Relaxed structures: MgS

The amount of As in MgS was varied, by putting it in place of one S atom in cells of 72, 48 and 32 atoms. In each cell the atoms and the lattice relaxed.

As substituting for S in MgS (P63mc), 2.78% As, spin-polarized, relaxed in r2SCAN (VASP):
{"group": "P3m1", "cell": {"a": 12.119, "c": 12.858}, "sites": [["As", "1a", 0, 0, 0.1987], ["Mg", "1a", 0, 0, 0.4951], ["Mg", "1a", 0, 0, 0.9847], ["Mg", "1b", "1/3", "2/3", 0.4975], ["Mg", "1b", "1/3", "2/3", 0.9972], ["Mg", "1c", "2/3", "1/3", 0.4966], ["Mg", "1c", "2/3", "1/3", 0.9981], ["Mg", "3d", 0.1113, 0.5557, 0.7468], ["Mg", "3d", 0.1115, 0.223, 0.7456], ["Mg", "3d", 0.1119, 0.5559, 0.2479], ["Mg", "3d", 0.1175, 0.2351, 0.2466], ["Mg", "3d", 0.4442, 0.2221, 0.2472], ["Mg", "3d", 0.4449, 0.2225, 0.7472], ["Mg", "6e", 0.3338, 0.0003, 0.4974], ["Mg", "6e", 0.3347, 0.0005, 0.9972], ["S", "1a", 0, 0, 0.6879], ["S", "1b", "1/3", "2/3", 0.1884], ["S", "1b", "1/3", "2/3", 0.6881], ["S", "1c", "2/3", "1/3", 0.1887], ["S", "1c", "2/3", "1/3", 0.6878], ["S", "3d", 0.1114, 0.5557, 0.4388], ["S", "3d", 0.1116, 0.5558, 0.9373], ["S", "3d", 0.1119, 0.2237, 0.4389], ["S", "3d", 0.112, 0.2239, 0.9375], ["S", "3d", 0.4444, 0.2222, 0.4382], ["S", "3d", 0.4447, 0.2224, 0.938], ["S", "6e", 0.3338, 0.0004, 0.6883], ["S", "6e", 0.3379, 0.0006, 0.1874]]}

As substituting for S in MgS (P63mc), 2.78% As, spin-polarized, relaxed in PBEsol (VASP):
{"group": "P3m1", "cell": {"a": 12.14, "c": 12.778}, "sites": [["As", "1a", 0, 0, 0.1998], ["Mg", "1a", 0, 0, 0.4936], ["Mg", "1a", 0, 0, 0.9859], ["Mg", "1b", "1/3", "2/3", 0.4971], ["Mg", "1b", "1/3", "2/3", 0.9966], ["Mg", "1c", "2/3", "1/3", 0.4958], ["Mg", "1c", "2/3", "1/3", 0.9979], ["Mg", "3d", 0.1113, 0.2226, 0.7451], ["Mg", "3d", 0.1113, 0.5557, 0.7461], ["Mg", "3d", 0.112, 0.556, 0.2477], ["Mg", "3d", 0.1176, 0.2352, 0.2455], ["Mg", "3d", 0.4441, 0.222, 0.2467], ["Mg", "3d", 0.445, 0.2225, 0.7466], ["Mg", "6e", 0.3338, 0.0004, 0.4969], ["Mg", "6e", 0.3348, 0.0005, 0.9965], ["S", "1a", 0, 0, 0.6877], ["S", "1b", "1/3", "2/3", 0.1889], ["S", "1b", "1/3", "2/3", 0.6887], ["S", "1c", "2/3", "1/3", 0.1897], ["S", "1c", "2/3", "1/3", 0.688], ["S", "3d", 0.1113, 0.5557, 0.4396], ["S", "3d", 0.1117, 0.5558, 0.9377], ["S", "3d", 0.1119, 0.2237, 0.9383], ["S", "3d", 0.1119, 0.2238, 0.4392], ["S", "3d", 0.4443, 0.2222, 0.4388], ["S", "3d", 0.4449, 0.2224, 0.9385], ["S", "6e", 0.3337, 0.0004, 0.689], ["S", "6e", 0.3381, 0.0007, 0.1878]]}

As substituting for S in MgS (P63mc), 4.17% As, spin-polarized, relaxed in r2SCAN (VASP):
{"group": "R3", "cell": {"a": 14.02, "c": 19.266}, "sites": [["As", "3a", 0, 0, 0.7007], ["Mg", "3a", 0, 0, 0.1675], ["Mg", "3a", 0, 0, 0.5049], ["Mg", "3a", 0, 0, 0.8431], ["Mg", "9b", 0.0005, 0.5005, 0.8352], ["Mg", "9b", 0.0013, 0.6668, 0.3352], ["Mg", "9b", 0.0015, 0.5009, 0.1684], ["Mg", "9b", 0.003, 0.1676, 0.0016], ["Mg", "9b", 0.1563, 0.4894, 0.3366], ["Mg", "9b", 0.1656, 0.0027, 0.3354], ["Mg", "9b", 0.1669, 0.8316, 0.835], ["S", "3a", 0, 0, 0.0397], ["S", "3a", 0, 0, 0.3769], ["S", "9b", 0.0001, 0.6665, 0.2078], ["S", "9b", 0.0001, 0.1658, 0.2078], ["S", "9b", 0.0007, 0.1684, 0.8737], ["S", "9b", 0.0064, 0.5031, 0.0415], ["S", "9b", 0.1655, 0.8319, 0.041], ["S", "9b", 0.1657, 0.4982, 0.2085], ["S", "9b", 0.1697, 0.3395, 0.708]]}

As substituting for S in MgS (P63mc), 4.17% As, spin-polarized, relaxed in PBEsol (VASP):
{"group": "R3", "cell": {"a": 14.046, "c": 19.134}, "sites": [["As", "3a", 0, 0, 0.6998], ["Mg", "3a", 0, 0, 0.1675], ["Mg", "3a", 0, 0, 0.5065], ["Mg", "3a", 0, 0, 0.8422], ["Mg", "9b", 0.0007, 0.5005, 0.8357], ["Mg", "9b", 0.0015, 0.6669, 0.3356], ["Mg", "9b", 0.0016, 0.501, 0.169], ["Mg", "9b", 0.0034, 0.1677, 0.0015], ["Mg", "9b", 0.1561, 0.4891, 0.3376], ["Mg", "9b", 0.1653, 0.0029, 0.336], ["Mg", "9b", 0.1671, 0.8314, 0.8352], ["S", "3a", 0, 0, 0.0389], ["S", "3a", 0, 0, 0.3776], ["S", "9b", 0.0001, 0.6666, 0.2074], ["S", "9b", 0.0002, 0.1657, 0.2076], ["S", "9b", 0.0009, 0.1686, 0.8726], ["S", "9b", 0.0069, 0.5034, 0.0413], ["S", "9b", 0.1654, 0.8319, 0.0406], ["S", "9b", 0.1656, 0.498, 0.2085], ["S", "9b", 0.17, 0.3401, 0.7073]]}

As substituting for S in MgS (P63mc), 6.25% As, spin-polarized, relaxed in r2SCAN (VASP):
32
Lattice="-6.1207 -3.5338 -6.4763 6.0298 3.4813 -6.3599 4.0178 -7.064 -6.4181" pbc="T T T"
Mg 1.823 -5.985 -16.185
S 1.953 -5.91 -13.699
S -0.105 -9.418 -13.649
S 3.946 -2.373 -13.572
Mg 1.946 -8.248 -12.915
Mg -0.075 -4.747 -12.915
Mg 3.977 -4.742 -12.903
Mg 1.919 -1.219 -12.843
S -0.022 -4.659 -10.463
As -2.006 -8.196 -10.351
S 3.971 -4.745 -10.424
S -2.119 -1.259 -10.435
S 1.99 -1.238 -10.397
S 5.957 -1.217 -10.377
Mg 1.935 -5.921 -9.709
Mg -2.063 -5.743 -9.667
Mg -0.052 -2.346 -9.672
Mg 5.976 -5.906 -9.644
Mg 3.968 -2.428 -9.644
Mg 2.102 1.073 -9.609
S 1.91 -5.935 -7.248
S -0.045 -2.369 -7.218
S 4.007 -2.405 -7.173
S 1.995 1.111 -7.154
S 6.033 1.135 -7.16
Mg 3.921 -4.774 -6.564
Mg -0.069 -4.7 -6.466
Mg 1.981 -1.221 -6.425
Mg 4.002 2.279 -6.408
S -1.968 -1.182 -4.045
S 2 -1.15 -3.979
Mg 0.02 -2.365 -3.253

As substituting for S in MgS (P63mc), 6.25% As, spin-polarized, relaxed in PBEsol (VASP):
32
Lattice="-6.1407 -3.5453 -6.4362 6.0335 3.4835 -6.3004 4.0196 -7.0858 -6.3683" pbc="T T T"
Mg 1.813 -6.008 -16.092
S 1.947 -5.931 -13.604
S -0.125 -9.445 -13.537
S 3.936 -2.385 -13.453
Mg 1.934 -8.273 -12.833
Mg -0.088 -4.771 -12.833
Mg 3.973 -4.761 -12.824
Mg 1.904 -1.229 -12.749
S -0.028 -4.674 -10.383
As -2.015 -8.218 -10.257
S 3.962 -4.767 -10.343
S -2.137 -1.274 -10.344
S 1.985 -1.248 -10.305
S 5.952 -1.227 -10.276
Mg 1.926 -5.943 -9.64
Mg 5.968 -5.926 -9.573
Mg -2.076 -5.757 -9.607
Mg 3.962 -2.45 -9.573
Mg -0.063 -2.357 -9.605
Mg 2.1 1.067 -9.539
S 1.9 -5.958 -7.179
S -0.053 -2.379 -7.154
S 4.009 -2.422 -7.101
S 1.993 1.105 -7.084
S 6.037 1.13 -7.086
Mg 3.914 -4.795 -6.498
Mg -0.081 -4.713 -6.423
Mg 1.978 -1.233 -6.381
Mg 4.001 2.274 -6.356
S -1.972 -1.183 -4.015
S 2.001 -1.154 -3.936
Mg 0.017 -2.372 -3.237
